Crystal record: Pt2GaSn (Fdd2)

This crystal was built from Pt2GeSn (P21/m) by rearranging the Ge and Sn atoms into a pattern of space group Fdd2, then replacing Ge by Ga.

How was it computed?
The geometry is from PBEsol (420 eV cutoff) under symmetry constraints. Values from the hybrid HSE06 and the machine-learned potential MACE-MPA-0 follow a separate relaxation.

Computing times, on virtual CPUs of a shared AMD EPYC server
Method | k-points | One run
PBEsol | 5×5×5 | 2.1 min on 1 CPU
r2SCAN | 5×5×5 | 2 min on 1 CPU
HSE06 | 5×5×5 | 1.8 min on 12 CPUs
MACE-MPA-0 | n/a | under 1 s on 1 CPU
One run is the wall time to compute the 16-atom cell from scratch, at fixed geometry with those k-points, plus any analysis of its bands, orbitals and charges, which differs between methods.

HSE06 tends to make a metal's bands too wide and its moments too large, so a GGA is often nearer to measurement. The density of states is a broadened average over interpolated bands, and can be 20% or more from the value at the Fermi level itself.

Where are the atoms?
Orthorhombic, Fdd2 (No. 43), with a = 10.925 Å, b = 14.058 Å, c = 7.570 Å
Ga 16b (0.1145, 0.3411, 0.001)
Sn 16b (0.1142, 0.0863, 0.251)
Pt 8a (0, 0, 0.533), 8a (0, 0, 0.970), 16b (0.2522, 0.0057, 0.001)

What is known of its stability?
At 0 K, PBEsol finds no imaginary vibration at the zone centre.

What does the calculation predict?
Property | PBEsol | HSE06 | MACE-MPA-0
Formation energy (eV/atom) | −0.604 | −0.737 | −0.604
Volume per atom (Å³) | 18.17 | 18.35 | 18.99
Bulk modulus (GPa) | 142 | n/a | 108
Density of states within 0.4 eV of E_F (states/eV per atom) | 0.34 | 0.28 | n/a
Shear modulus (GPa) | 43 | n/a | 32
Debye temperature from elasticity (K) | 230 | n/a | 199
Highest phonon at Γ (cm⁻¹) | 221 | n/a | 186

It has no band gap in PBEsol. It has none in HSE06 either.